Relaxed structures: Sn4C3Ge

A uniaxial stress strained Sn4C3Ge along [0001]. Positive strain is tensile. Indices refer to the conventional cell of the ordered crystal (P3m1). The atoms and the rest of the lattice relaxed, so that the only stress is the imposed one.

Sn4C3Ge (P3m1), -1.5% uniaxial strain along [0001], relaxed in rev-vdW-DF2 (VASP):
{"group": "P3m1", "cell": {"a": 3.739, "c": 12.503}, "sites": [["C", "1a", 0, 0, 0.5002], ["C", "1b", "1/3", "2/3", 0.2703], ["C", "1c", "2/3", "1/3", 0.7284], ["Ge", "1a", 0, 0, 0.0076], ["Sn", "1a", 0, 0, 0.2179], ["Sn", "1a", 0, 0, 0.676], ["Sn", "1b", "1/3", "2/3", 0.4473], ["Sn", "1c", "2/3", "1/3", 0.9043]]}

Sn4C3Ge (P3m1), -0.75% uniaxial strain along [0001], relaxed in rev-vdW-DF2 (VASP):
{"group": "P3m1", "cell": {"a": 3.731, "c": 12.598}, "sites": [["C", "1a", 0, 0, 0.5005], ["C", "1b", "1/3", "2/3", 0.2709], ["C", "1c", "2/3", "1/3", 0.7284], ["Ge", "1a", 0, 0, 0.0081], ["Sn", "1a", 0, 0, 0.2182], ["Sn", "1a", 0, 0, 0.6753], ["Sn", "1b", "1/3", "2/3", 0.4472], ["Sn", "1c", "2/3", "1/3", 0.9033]]}

Sn4C3Ge (P3m1), +0.75% uniaxial strain along [0001], relaxed in rev-vdW-DF2 (VASP):
{"group": "P3m1", "cell": {"a": 3.71, "c": 12.788}, "sites": [["C", "1a", 0, 0, 0.501], ["C", "1b", "1/3", "2/3", 0.273], ["C", "1c", "2/3", "1/3", 0.7276], ["Ge", "1a", 0, 0, 0.0095], ["Sn", "1a", 0, 0, 0.2199], ["Sn", "1a", 0, 0, 0.6736], ["Sn", "1b", "1/3", "2/3", 0.4472], ["Sn", "1c", "2/3", "1/3", 0.9003]]}

Sn4C3Ge (P3m1), +1.5% uniaxial strain along [0001], relaxed in rev-vdW-DF2 (VASP):
{"group": "P3m1", "cell": {"a": 3.698, "c": 12.883}, "sites": [["C", "1a", 0, 0, 0.5013], ["C", "1b", "1/3", "2/3", 0.2741], ["C", "1c", "2/3", "1/3", 0.727], ["Ge", "1a", 0, 0, 0.0101], ["Sn", "1a", 0, 0, 0.2207], ["Sn", "1a", 0, 0, 0.6728], ["Sn", "1b", "1/3", "2/3", 0.4473], ["Sn", "1c", "2/3", "1/3", 0.8987]]}

Sn4C3Ge (P3m1), +1.5% uniaxial strain along [0001], other dimensions held, relaxed in rev-vdW-DF2 (VASP):
{"group": "P3m1", "cell": {"a": 3.722, "c": 12.883}, "sites": [["C", "1a", 0, 0, 0.5012], ["C", "1b", "1/3", "2/3", 0.2737], ["C", "1c", "2/3", "1/3", 0.7272], ["Ge", "1a", 0, 0, 0.0093], ["Sn", "1a", 0, 0, 0.2206], ["Sn", "1a", 0, 0, 0.6732], ["Sn", "1b", "1/3", "2/3", 0.4474], ["Sn", "1c", "2/3", "1/3", 0.8993]]}
